Relaxed structures: Ta6NbC7

Biaxial strain was applied to Ta6NbC7 in the (001) plane. Positive strain is tensile. Indices refer to the conventional cell of the ordered crystal (Immm). On the cubic axes of the simpler crystal in which Nb and Ta aren't told apart, (001) is of the type {110}. The atoms and the rest of the lattice relaxed, so that the only stress is the imposed one.

Ta6NbC7 (Immm), -1% biaxial strain in the (001) plane, relaxed in r2SCAN:
{"group": "Immm", "cell": {"a": 3.122, "b": 4.425, "c": 22.231}, "sites": [["C", "2d", 0, 0.5, 0], ["C", "4j", 0, 0.5, 0.1428], ["C", "4j", 0, 0.5, 0.2857], ["C", "4j", 0, 0.5, 0.4275], ["Nb", "2a", 0, 0, 0], ["Ta", "4i", 0, 0, 0.143], ["Ta", "4i", 0, 0, 0.2856], ["Ta", "4i", 0, 0, 0.4291]]}

Ta6NbC7 (Immm), -1% biaxial strain in the (001) plane, relaxed in PBEsol:
{"group": "Immm", "cell": {"a": 3.106, "b": 4.401, "c": 22.116}, "sites": [["C", "2d", 0, 0.5, 0], ["C", "4j", 0, 0.5, 0.1427], ["C", "4j", 0, 0.5, 0.2857], ["C", "4j", 0, 0.5, 0.4278], ["Nb", "2a", 0, 0, 0], ["Ta", "4i", 0, 0, 0.143], ["Ta", "4i", 0, 0, 0.2857], ["Ta", "4i", 0, 0, 0.429]]}

Ta6NbC7 (Immm), -0.5% biaxial strain in the (001) plane, relaxed in r2SCAN:
{"group": "Immm", "cell": {"a": 3.138, "b": 4.447, "c": 22.164}, "sites": [["C", "2d", 0, 0.5, 0], ["C", "4j", 0, 0.5, 0.1428], ["C", "4j", 0, 0.5, 0.2857], ["C", "4j", 0, 0.5, 0.4275], ["Nb", "2a", 0, 0, 0], ["Ta", "4i", 0, 0, 0.143], ["Ta", "4i", 0, 0, 0.2856], ["Ta", "4i", 0, 0, 0.429]]}

Ta6NbC7 (Immm), -0.5% biaxial strain in the (001) plane, relaxed in PBEsol:
{"group": "Immm", "cell": {"a": 3.122, "b": 4.424, "c": 22.048}, "sites": [["C", "2d", 0, 0.5, 0], ["C", "4j", 0, 0.5, 0.1427], ["C", "4j", 0, 0.5, 0.2857], ["C", "4j", 0, 0.5, 0.4278], ["Nb", "2a", 0, 0, 0], ["Ta", "4i", 0, 0, 0.143], ["Ta", "4i", 0, 0, 0.2857], ["Ta", "4i", 0, 0, 0.429]]}

Ta6NbC7 (Immm), +0.5% biaxial strain in the (001) plane, relaxed in r2SCAN:
{"group": "Immm", "cell": {"a": 3.17, "b": 4.492, "c": 22.038}, "sites": [["C", "2d", 0, 0.5, 0], ["C", "4j", 0, 0.5, 0.1428], ["C", "4j", 0, 0.5, 0.2857], ["C", "4j", 0, 0.5, 0.4275], ["Nb", "2a", 0, 0, 0], ["Ta", "4i", 0, 0, 0.143], ["Ta", "4i", 0, 0, 0.2856], ["Ta", "4i", 0, 0, 0.429]]}

Ta6NbC7 (Immm), +0.5% biaxial strain in the (001) plane, relaxed in PBEsol:
{"group": "Immm", "cell": {"a": 3.153, "b": 4.468, "c": 21.917}, "sites": [["C", "2d", 0, 0.5, 0], ["C", "4j", 0, 0.5, 0.1427], ["C", "4j", 0, 0.5, 0.2857], ["C", "4j", 0, 0.5, 0.4278], ["Nb", "2a", 0, 0, 0], ["Ta", "4i", 0, 0, 0.143], ["Ta", "4i", 0, 0, 0.2857], ["Ta", "4i", 0, 0, 0.429]]}

Ta6NbC7 (Immm), +1% biaxial strain in the (001) plane, relaxed in r2SCAN:
{"group": "Immm", "cell": {"a": 3.185, "b": 4.514, "c": 21.978}, "sites": [["C", "2d", 0, 0.5, 0], ["C", "4j", 0, 0.5, 0.1428], ["C", "4j", 0, 0.5, 0.2857], ["C", "4j", 0, 0.5, 0.4275], ["Nb", "2a", 0, 0, 0], ["Ta", "4i", 0, 0, 0.143], ["Ta", "4i", 0, 0, 0.2857], ["Ta", "4i", 0, 0, 0.429]]}

Ta6NbC7 (Immm), +1% biaxial strain in the (001) plane, relaxed in PBEsol:
{"group": "Immm", "cell": {"a": 3.169, "b": 4.49, "c": 21.855}, "sites": [["C", "2d", 0, 0.5, 0], ["C", "4j", 0, 0.5, 0.1427], ["C", "4j", 0, 0.5, 0.2857], ["C", "4j", 0, 0.5, 0.4278], ["Nb", "2a", 0, 0, 0], ["Ta", "4i", 0, 0, 0.143], ["Ta", "4i", 0, 0, 0.2857], ["Ta", "4i", 0, 0, 0.4289]]}

Ta6NbC7 (Immm), +1% biaxial strain in the (001) plane, other dimensions held, relaxed in r2SCAN:
{"group": "Immm", "cell": {"a": 3.185, "b": 4.514, "c": 22.1}, "sites": [["C", "2d", 0, 0.5, 0], ["C", "4j", 0, 0.5, 0.1428], ["C", "4j", 0, 0.5, 0.2857], ["C", "4j", 0, 0.5, 0.4275], ["Nb", "2a", 0, 0, 0], ["Ta", "4i", 0, 0, 0.143], ["Ta", "4i", 0, 0, 0.2856], ["Ta", "4i", 0, 0, 0.429]]}

Ta6NbC7 (Immm), +1% biaxial strain in the (001) plane, other dimensions held, relaxed in PBEsol:
{"group": "Immm", "cell": {"a": 3.169, "b": 4.49, "c": 21.98}, "sites": [["C", "2d", 0, 0.5, 0], ["C", "4j", 0, 0.5, 0.1427], ["C", "4j", 0, 0.5, 0.2857], ["C", "4j", 0, 0.5, 0.4278], ["Nb", "2a", 0, 0, 0], ["Ta", "4i", 0, 0, 0.143], ["Ta", "4i", 0, 0, 0.2857], ["Ta", "4i", 0, 0, 0.429]]}
